Relaxed structures: Ti2InGa

Films of Ti2InGa with (110) faces were cut to different thicknesses. Each has the bulk's composition, and bare surfaces. Indices refer to the conventional cell of the ordered crystal (P4/mmm). The in-plane lattice was held at the bulk's, and all atoms relaxed.

Ti2InGa (P4/mmm), relaxed in r2SCAN+D3(BJ):
{"group": "P4/mmm", "cell": {"a": 2.882, "c": 8.115}, "sites": [["Ga", "1d", 0.5, 0.5, 0.5], ["In", "1c", 0.5, 0.5, 0], ["Ti", "2g", 0, 0, 0.2731]]}

The (110) surface of Ti2InGa (P4/mmm), 4.1 Å film, relaxed in r2SCAN:
8
Lattice="8.1725 0 0 0 4.1013 0 0 0 15.0348" pbc="T T F"
In 0 0 6.401
Ga 4.086 0 6.472
Ti 2.224 2.051 6.561
Ti 5.949 2.051 6.561
Ti 2.224 0 8.474
Ti 5.949 0 8.474
In 0 2.051 8.634
Ga 4.086 2.051 8.563

The (110) surface of Ti2InGa (P4/mmm), 4.1 Å film, relaxed in PBEsol:
8
Lattice="8.0764 0 0 0 4.074 0 0 0 15.0348" pbc="T T F"
In 0 0 6.39
Ga 4.038 0 6.482
Ti 2.176 2.037 6.571
Ti 5.9 2.037 6.571
Ti 2.176 0 8.464
Ti 5.9 0 8.464
In 0 2.037 8.645
Ga 4.038 2.037 8.553

The (110) surface of Ti2InGa (P4/mmm), 4.1 Å film, relaxed in r2SCAN+D3(BJ):
8
Lattice="8.1151 0 0 0 4.0752 0 0 0 15.0348" pbc="T T F"
In 0 0 6.393
Ga 4.058 0 6.463
Ti 2.21 2.038 6.547
Ti 5.905 2.038 6.547
Ti 2.21 0 8.487
Ti 5.905 0 8.487
In 0 2.038 8.642
Ga 4.058 2.038 8.572

The (110) surface of Ti2InGa (P4/mmm), 6.1 Å film, relaxed in r2SCAN:
12
Lattice="8.1725 0 0 0 4.1013 0 0 0 17.0697" pbc="T T F"
In 0 0 6.314
Ga 4.086 0 6.462
Ti 2.232 2.051 6.561
Ti 5.94 2.051 6.561
Ti 2.224 0 8.535
Ti 5.948 0 8.535
In 0 2.051 8.535
Ga 4.086 2.051 8.535
Ti 2.232 2.051 10.509
Ti 5.94 2.051 10.509
Ga 4.086 0 10.608
In 0 0 10.756

The (110) surface of Ti2InGa (P4/mmm), 6.1 Å film, relaxed in PBEsol:
12
Lattice="8.0764 0 0 0 4.074 0 0 0 17.0697" pbc="T T F"
In 0 0 6.324
Ga 4.038 0 6.476
Ti 2.193 2.037 6.584
Ti 5.884 2.037 6.584
Ti 2.191 0 8.535
Ti 5.885 0 8.535
In 0 2.037 8.535
Ga 4.038 2.037 8.535
Ti 2.193 2.037 10.486
Ti 5.884 2.037 10.486
Ga 4.038 0 10.593
In 0 0 10.746

The (110) surface of Ti2InGa (P4/mmm), 6.1 Å film, relaxed in r2SCAN+D3(BJ):
12
Lattice="8.1151 0 0 0 4.0752 0 0 0 17.0697" pbc="T T F"
In 0 0 6.304
Ga 4.058 0 6.458
Ti 2.215 2.038 6.551
Ti 5.9 2.038 6.551
Ti 2.204 0 8.535
Ti 5.912 0 8.535
In 0 2.038 8.535
Ga 4.058 2.038 8.535
Ti 2.215 2.038 10.519
Ti 5.9 2.038 10.519
Ga 4.058 0 10.612
In 0 0 10.766

The (110) surface of Ti2InGa (P4/mmm), 8.1 Å film, relaxed in r2SCAN:
16
Lattice="8.1725 0 0 0 4.1013 0 0 0 19.1045" pbc="T T F"
In 0 0 6.288
Ga 4.086 0 6.475
Ti 2.243 2.051 6.575
Ti 5.929 2.051 6.575
In 0 2.051 8.468
Ga 4.086 2.051 8.533
Ti 2.225 0 8.55
Ti 5.948 0 8.55
In 0 0 10.636
Ga 4.086 0 10.572
Ti 2.225 2.051 10.554
Ti 5.948 2.051 10.554
Ti 2.243 0 12.53
Ti 5.929 0 12.53
Ga 4.086 2.051 12.63
In 0 2.051 12.817

The (110) surface of Ti2InGa (P4/mmm), 8.1 Å film, relaxed in PBEsol:
16
Lattice="8.0764 0 0 0 4.074 0 0 0 19.1045" pbc="T T F"
In 0 0 6.302
Ga 4.038 0 6.485
Ti 2.208 2.037 6.598
Ti 5.869 2.037 6.598
In 0 2.037 8.481
Ga 4.038 2.037 8.542
Ti 2.191 0 8.559
Ti 5.886 0 8.559
Ti 2.191 2.037 10.546
Ti 5.886 2.037 10.546
In 0 0 10.623
Ga 4.038 0 10.562
Ti 2.208 0 12.506
Ti 5.869 0 12.506
Ga 4.038 2.037 12.619
In 0 2.037 12.803

The (110) surface of Ti2InGa (P4/mmm), 8.1 Å film, relaxed in r2SCAN+D3(BJ):
16
Lattice="8.1151 0 0 0 4.0752 0 0 0 19.1045" pbc="T T F"
In 0 0 6.284
Ga 4.058 0 6.473
Ti 2.224 2.038 6.569
Ti 5.891 2.038 6.569
In 0 2.038 8.471
Ga 4.058 2.038 8.533
Ti 2.207 0 8.551
Ti 5.909 0 8.551
In 0 0 10.633
Ga 4.058 0 10.572
Ti 2.207 2.038 10.554
Ti 5.909 2.038 10.554
Ti 2.224 0 12.536
Ti 5.891 0 12.536
Ga 4.058 2.038 12.631
In 0 2.038 12.82
